Relaxed structures from a DFT study of Pb on Ga's site in GaN (P63mc)

They can include metastable forms, forms that only their symmetry keeps from distorting, and reference structures, such as a clean host or a free molecule. Many lattices were held, and may come from another functional.

A supercell with the defect (35 Ga, 36 N and 1 Pb atoms, charge +1), relaxed in r2SCAN:
72
Lattice="9.567 0 0 4.7835 8.2853 0 0 0 10.3854" pbc="T T T"
Ga 3.241 1.848 0.011
Ga 6.327 1.848 0.011
Pb 9.568 1.841 0.004
Ga 4.784 4.603 0.001
Ga 7.941 4.644 0.011
Ga 11.194 4.644 0.011
Ga 6.399 7.316 0.01
Ga 12.737 7.316 0.01
Ga 9.568 7.364 0.001
N 3.186 1.84 1.96
N 6.382 1.84 1.96
N 4.784 4.603 1.952
N 7.975 4.6 1.96
N 11.16 4.6 1.96
N 6.377 7.367 1.959
N 9.568 7.365 1.953
N 12.758 7.367 1.959
N 9.568 1.841 2.146
Ga 4.784 0.916 2.602
Ga 3.194 3.684 2.602
Ga 6.375 3.684 2.602
Ga 4.784 6.439 2.602
Ga 7.977 6.446 2.602
Ga 11.158 6.446 2.602
Ga 1.637 0.896 2.659
Ga 7.931 0.896 2.659
Ga 9.568 3.73 2.66
N 4.784 0.918 4.549
N 7.975 6.445 4.549
N 11.16 6.445 4.549
N 1.604 0.915 4.593
N 7.965 0.915 4.593
N 3.192 3.684 4.55
N 6.376 3.684 4.55
N 9.568 3.692 4.594
N 4.784 6.441 4.55
Ga 3.204 1.849 5.194
Ga 6.364 1.849 5.194
Ga 9.568 1.841 5.203
Ga 4.784 4.603 5.195
Ga 7.959 4.611 5.194
Ga 11.176 4.611 5.194
Ga 6.379 7.348 5.194
Ga 12.756 7.348 5.194
Ga 9.568 7.365 5.193
N 3.203 1.85 7.141
N 6.365 1.85 7.141
N 7.959 4.61 7.141
N 11.176 4.61 7.141
N 6.378 7.348 7.142
N 12.758 7.348 7.141
N 9.568 7.364 7.148
N 9.568 1.841 7.182
N 4.784 4.602 7.153
Ga 1.626 0.903 7.722
Ga 7.943 0.903 7.723
Ga 9.568 3.717 7.722
Ga 4.784 0.918 7.783
Ga 3.193 3.684 7.787
Ga 6.375 3.684 7.787
Ga 4.784 6.44 7.787
Ga 7.975 6.445 7.782
Ga 11.16 6.445 7.783
N 1.738 0.838 9.683
N 7.831 0.838 9.683
N 4.784 0.912 9.738
N 3.186 3.68 9.749
N 6.382 3.68 9.749
N 9.568 3.846 9.683
N 4.784 6.448 9.748
N 7.981 6.448 9.738
N 11.155 6.448 9.738

A supercell with the defect (95 Ga, 96 N and 1 Pb atoms, charge +1), relaxed in r2SCAN:
192
Lattice="12.756 0 0 6.378 11.047 0 0 0 15.5782" pbc="T T T"
Ga 3.259 1.847 0.007
Ga 6.379 1.844 0.001
Ga 9.5 1.848 0.007
Ga 4.79 4.607 -0.001
Ga 7.966 4.607 -0.001
Ga 11.121 4.661 0.008
Ga 14.39 4.661 0.007
Ga 6.378 7.357 0
Ga 9.565 7.364 0.001
Ga 12.757 7.374 -0.001
Ga 15.948 7.365 0.001
Ga 8.002 10.063 0.008
Ga 11.17 10.123 -0.001
Ga 14.344 10.123 -0.001
Ga 17.512 10.065 0.007
N 3.187 1.839 1.958
N 6.377 1.842 1.956
N 9.567 1.84 1.958
N 4.781 4.601 1.954
N 7.973 4.601 1.954
N 11.161 4.602 1.958
N 14.349 4.602 1.958
N 6.377 7.365 1.955
N 9.565 7.363 1.956
N 12.755 7.363 1.955
N 15.946 7.363 1.956
N 7.972 10.126 1.958
N 11.16 10.126 1.955
N 14.351 10.126 1.955
N 17.539 10.126 1.958
N 12.755 1.841 2.14
Ga 4.791 0.917 2.604
Ga 7.964 0.917 2.604
Ga 3.191 3.683 2.607
Ga 6.377 3.683 2.599
Ga 9.563 3.683 2.608
Ga 4.784 6.442 2.599
Ga 7.971 6.443 2.599
Ga 11.16 6.452 2.605
Ga 14.352 6.452 2.604
Ga 6.377 9.201 2.608
Ga 9.573 9.2 2.605
Ga 12.756 9.205 2.598
Ga 15.938 9.2 2.604
Ga 1.638 0.894 2.657
Ga 11.117 0.894 2.657
Ga 12.755 3.733 2.657
N 1.604 0.916 4.588
N 4.785 0.921 4.555
N 7.973 0.921 4.555
N 11.154 0.916 4.588
N 3.188 3.682 4.558
N 6.379 3.683 4.551
N 9.569 3.682 4.559
N 12.757 3.693 4.588
N 4.784 6.444 4.551
N 7.973 6.444 4.551
N 11.162 6.444 4.555
N 14.352 6.444 4.555
N 6.379 9.208 4.559
N 9.568 9.206 4.556
N 12.757 9.206 4.551
N 15.946 9.206 4.555
Ga 3.199 1.844 5.212
Ga 6.379 1.843 5.195
Ga 9.559 1.844 5.212
Ga 12.757 1.841 5.209
Ga 4.787 4.605 5.194
Ga 7.971 4.605 5.194
Ga 11.155 4.61 5.213
Ga 14.359 4.61 5.212
Ga 6.379 7.362 5.195
Ga 9.566 7.364 5.196
Ga 12.757 7.367 5.196
Ga 15.947 7.364 5.195
Ga 7.975 10.117 5.213
Ga 11.164 10.126 5.196
Ga 14.35 10.126 5.195
Ga 17.538 10.117 5.213
N 6.377 1.842 7.148
N 4.784 4.603 7.147
N 7.97 4.603 7.147
N 6.377 7.362 7.148
N 9.565 7.364 7.148
N 12.755 7.365 7.148
N 15.945 7.364 7.148
N 11.162 10.125 7.148
N 14.349 10.125 7.148
N 3.19 1.841 7.161
N 9.565 1.841 7.161
N 12.755 1.841 7.161
N 11.159 4.604 7.161
N 14.351 4.604 7.161
N 7.972 10.124 7.161
N 17.538 10.124 7.161
Ga 1.595 0.92 7.796
Ga 4.787 0.918 7.789
Ga 7.968 0.918 7.789
Ga 11.16 0.92 7.796
Ga 3.193 3.685 7.79
Ga 6.377 3.683 7.788
Ga 9.561 3.685 7.79
Ga 12.755 3.683 7.796
Ga 4.783 6.443 7.788
Ga 7.971 6.443 7.788
Ga 11.161 6.448 7.789
Ga 14.35 6.448 7.789
Ga 6.377 9.199 7.79
Ga 9.57 9.203 7.789
Ga 12.755 9.205 7.788
Ga 15.94 9.203 7.789
N 4.788 0.919 9.742
N 7.969 0.919 9.742
N 3.194 3.686 9.743
N 6.378 3.684 9.744
N 9.562 3.686 9.742
N 4.784 6.444 9.744
N 7.972 6.444 9.744
N 11.162 6.45 9.742
N 14.351 6.45 9.742
N 6.379 9.201 9.743
N 9.572 9.204 9.742
N 12.757 9.207 9.743
N 15.941 9.205 9.742
N 1.595 0.921 9.756
N 11.162 0.921 9.756
N 12.756 3.683 9.756
Ga 3.2 1.846 10.369
Ga 6.379 1.844 10.379
Ga 9.557 1.846 10.369
Ga 12.757 1.842 10.385
Ga 4.787 4.605 10.383
Ga 7.97 4.606 10.383
Ga 11.153 4.611 10.369
Ga 14.359 4.611 10.369
Ga 6.378 7.362 10.383
Ga 9.566 7.365 10.379
Ga 12.757 7.368 10.38
Ga 15.947 7.365 10.379
Ga 7.975 10.116 10.369
Ga 11.164 10.126 10.381
Ga 14.349 10.126 10.381
Ga 17.538 10.116 10.369
N 3.203 1.847 12.326
N 6.377 1.844 12.336
N 9.551 1.847 12.326
N 4.784 4.603 12.342
N 7.97 4.603 12.341
N 11.147 4.613 12.326
N 14.363 4.613 12.326
N 6.377 7.362 12.342
N 9.563 7.363 12.336
N 12.755 7.365 12.339
N 15.947 7.363 12.336
N 7.973 10.109 12.326
N 11.161 10.126 12.339
N 14.349 10.126 12.339
N 17.537 10.109 12.326
N 12.756 1.841 12.373
Ga 1.628 0.9 12.911
Ga 11.127 0.901 12.912
Ga 12.755 3.722 12.911
Ga 4.792 0.918 12.971
Ga 7.963 0.919 12.971
Ga 3.192 3.684 12.972
Ga 6.377 3.682 12.977
Ga 9.561 3.685 12.972
Ga 4.783 6.443 12.977
Ga 7.971 6.443 12.977
Ga 11.157 6.453 12.971
Ga 14.353 6.453 12.971
Ga 6.377 9.2 12.972
Ga 9.572 9.198 12.971
Ga 12.755 9.206 12.977
Ga 15.938 9.199 12.971
N 1.745 0.831 14.875
N 11.015 0.835 14.876
N 4.808 0.914 14.93
N 7.951 0.914 14.93
N 3.186 3.68 14.937
N 6.378 3.682 14.936
N 9.57 3.681 14.937
N 12.754 3.859 14.875
N 4.783 6.445 14.936
N 7.974 6.445 14.936
N 11.157 6.469 14.929
N 14.357 6.469 14.93
N 6.379 9.209 14.937
N 9.586 9.19 14.929
N 12.757 9.207 14.934
N 15.929 9.191 14.93
Pb 12.759 1.844 15.574

A supercell with the defect (35 Ga, 36 N and 1 Pb atoms, charge +1), relaxed in HSE06 with r2SCAN's correction to the forces for the k-mesh:
72
Lattice="9.5511 0 0 4.7755 8.2715 0 0 0 10.3603" pbc="T T T"
Ga 3.237 1.847 0.008
Ga 6.319 1.847 0.008
Pb 9.553 1.84 -0.001
Ga 7.931 4.638 0.007
Ga 11.176 4.638 0.008
Ga 6.39 7.308 0.008
Ga 12.717 7.307 0.008
Ga 9.553 7.355 -0.001
N 4.773 4.593 1.946
N 9.548 7.35 1.948
N 3.178 1.835 1.954
N 6.368 1.835 1.954
N 7.959 4.59 1.953
N 11.138 4.59 1.954
N 6.364 7.353 1.953
N 12.733 7.353 1.953
N 9.548 1.836 2.125
Ga 1.629 0.894 2.649
Ga 4.773 0.912 2.593
Ga 7.917 0.894 2.649
Ga 3.185 3.676 2.593
Ga 6.361 3.676 2.593
Ga 9.549 3.72 2.649
Ga 4.773 6.427 2.593
Ga 7.961 6.434 2.593
Ga 11.136 6.433 2.593
N 4.778 0.919 4.537
N 3.189 3.68 4.538
N 6.368 3.68 4.538
N 4.778 6.433 4.538
N 7.964 6.437 4.537
N 11.144 6.437 4.537
N 1.602 0.917 4.579
N 7.954 0.917 4.579
N 9.554 3.687 4.58
Ga 3.2 1.848 5.179
Ga 6.356 1.848 5.179
Ga 9.553 1.84 5.187
Ga 4.778 4.597 5.18
Ga 7.948 4.606 5.179
Ga 11.159 4.606 5.179
Ga 6.37 7.339 5.179
Ga 12.737 7.338 5.179
Ga 9.553 7.355 5.177
N 3.194 1.844 7.124
N 6.352 1.844 7.124
N 4.773 4.593 7.135
N 7.943 4.599 7.124
N 11.154 4.599 7.124
N 6.364 7.335 7.124
N 9.548 7.35 7.13
N 12.733 7.335 7.124
N 9.548 1.835 7.164
Ga 1.619 0.9 7.702
Ga 7.927 0.9 7.702
Ga 9.549 3.708 7.702
Ga 4.773 0.915 7.761
Ga 3.185 3.676 7.765
Ga 6.362 3.676 7.765
Ga 4.773 6.428 7.765
Ga 7.959 6.432 7.761
Ga 11.138 6.432 7.761
N 1.727 0.846 9.663
N 7.829 0.845 9.663
N 4.778 0.914 9.714
N 3.183 3.677 9.724
N 6.374 3.676 9.724
N 9.555 3.83 9.663
N 4.778 6.44 9.724
N 7.969 6.44 9.714
N 11.139 6.439 9.714
Ga 4.778 4.598 10.359

A supercell with the defect (35 Ga, 36 N and 1 Pb atoms, charge +1), relaxed in PBEsol with r2SCAN's correction to the forces for the k-mesh:
72
Lattice="9.5416 0 0 4.7708 8.2633 0 0 0 10.3637" pbc="T T T"
Ga 3.235 1.846 0.01
Ga 6.313 1.846 0.01
Pb 9.545 1.84 0.002
Ga 4.773 4.593 0
Ga 7.922 4.634 0.01
Ga 11.167 4.635 0.01
Ga 6.383 7.299 0.01
Ga 9.544 7.348 0
Ga 12.706 7.3 0.01
N 4.768 4.588 1.946
N 9.539 7.342 1.947
N 3.174 1.833 1.953
N 6.361 1.833 1.953
N 7.95 4.586 1.953
N 11.127 4.585 1.953
N 6.357 7.345 1.953
N 12.72 7.345 1.953
N 9.539 1.833 2.142
Ga 4.768 0.911 2.595
Ga 3.181 3.672 2.596
Ga 6.354 3.673 2.596
Ga 4.768 6.42 2.596
Ga 7.953 6.427 2.595
Ga 11.125 6.427 2.595
Ga 1.629 0.891 2.652
Ga 7.906 0.891 2.652
Ga 9.539 3.719 2.652
N 4.774 0.918 4.537
N 3.186 3.677 4.538
N 6.361 3.677 4.538
N 4.774 6.426 4.538
N 7.957 6.431 4.537
N 11.133 6.431 4.537
N 1.602 0.915 4.582
N 7.946 0.915 4.581
N 9.545 3.685 4.582
Ga 3.198 1.847 5.182
Ga 6.349 1.847 5.182
Ga 9.544 1.839 5.189
Ga 4.773 4.593 5.183
Ga 7.939 4.602 5.182
Ga 11.149 4.602 5.182
Ga 6.364 7.331 5.182
Ga 9.544 7.348 5.181
Ga 12.725 7.331 5.182
N 3.191 1.842 7.124
N 6.345 1.842 7.124
N 4.768 4.588 7.136
N 7.934 4.595 7.124
N 11.143 4.595 7.124
N 6.357 7.326 7.124
N 9.539 7.342 7.131
N 12.72 7.326 7.124
N 9.539 1.833 7.163
Ga 1.617 0.898 7.704
Ga 7.919 0.899 7.704
Ga 9.539 3.704 7.703
Ga 4.768 0.914 7.765
Ga 3.181 3.672 7.77
Ga 6.355 3.672 7.77
Ga 4.768 6.421 7.769
Ga 7.951 6.426 7.765
Ga 11.127 6.426 7.765
N 1.737 0.837 9.659
N 7.811 0.838 9.659
N 4.774 0.912 9.715
N 3.18 3.673 9.726
N 6.368 3.673 9.726
N 9.545 3.842 9.659
N 4.774 6.433 9.726
N 7.962 6.434 9.715
N 11.128 6.434 9.715
